Triclinic Ba7CaCd2 from first principles

Ba7CaCd2 was built from Ca4Mg (C2/m) by replacing Mg by Cd, then replacing 87.5% of the Ca by Ba in an ordered pattern.

We optimised the atoms and lattice with plane-wave r2SCAN. For comparison we relaxed it with the hybrid HISS, PBEsol and the machine-learned potential MACE-MPA-0.

Computing times, on virtual CPUs of a shared AMD EPYC server
Method | k-points | One run
r2SCAN | 5×5×4 | 3 min on 2 CPUs
PBEsol | 5×5×4 | 3 min on 1 CPU
r2SCAN+D3(BJ) | 5×5×4 | 90 s on 2 CPUs
HISS | 5×5×4 | 2.1 min on 8 CPUs
MACE-MPA-0 | n/a | under 1 s on 1 CPU
One run is the wall time to compute the 10-atom cell from scratch, at fixed geometry with those k-points, plus any analysis of its bands, orbitals and charges, which differs between methods.

HISS tends to make a metal's bands too wide and its moments too large, so a GGA is often nearer to measurement. HISS is a doubly range-separated hybrid on PBE, with exact exchange only at middle range. The density of states is a broadened average over interpolated bands, and can be 20% or more from the value at the Fermi level itself.

Property | r2SCAN | HISS | PBEsol | MACE-MPA-0
Formation energy (eV/atom) | −0.136 | n/a | −0.121 | −0.114
Volume per atom (Å³) | 51.42 | 53.29 | 46.79 | 51.20
Bulk modulus (GPa) | n/a | n/a | 13 | 12
Density of states within 0.4 eV of E_F (states/eV per atom) | 1.19 | 1.07 | 1.26 | n/a
Shear modulus (GPa) | n/a | n/a | 8 | 8
Debye temperature from elasticity (K) | n/a | n/a | 127 | 125

It has no band gap in r2SCAN. It has none in HISS either.

At 0 K, r2SCAN finds no imaginary vibration at the zone centre. Its r2SCAN energy of mixing from Ca4Cd and Ba4Cd in the I4/m structure is +9 meV/atom.

The crystal is triclinic (P1). Its primitive cell in extended XYZ format, in Å:
10
Lattice="0.2261 -2.1448 -7.6172 -7.898 2.1374 0.3264 0.0028 8.559 0.0056" pbc="T T T"
Cd 0.178 6.324 -7.555
Cd 0.209 2.221 -7.498
Ba -2.528 6.384 -1.48
Ba -2.516 2.177 -1.526
Ba -5.107 2.166 -5.857
Ba -5.064 6.388 -5.821
Ba -6.455 8.536 -2.092
Ba -6.502 4.295 -2.082
Ba -1.29 -0.001 -5.208
Ca -1.145 4.264 -5.247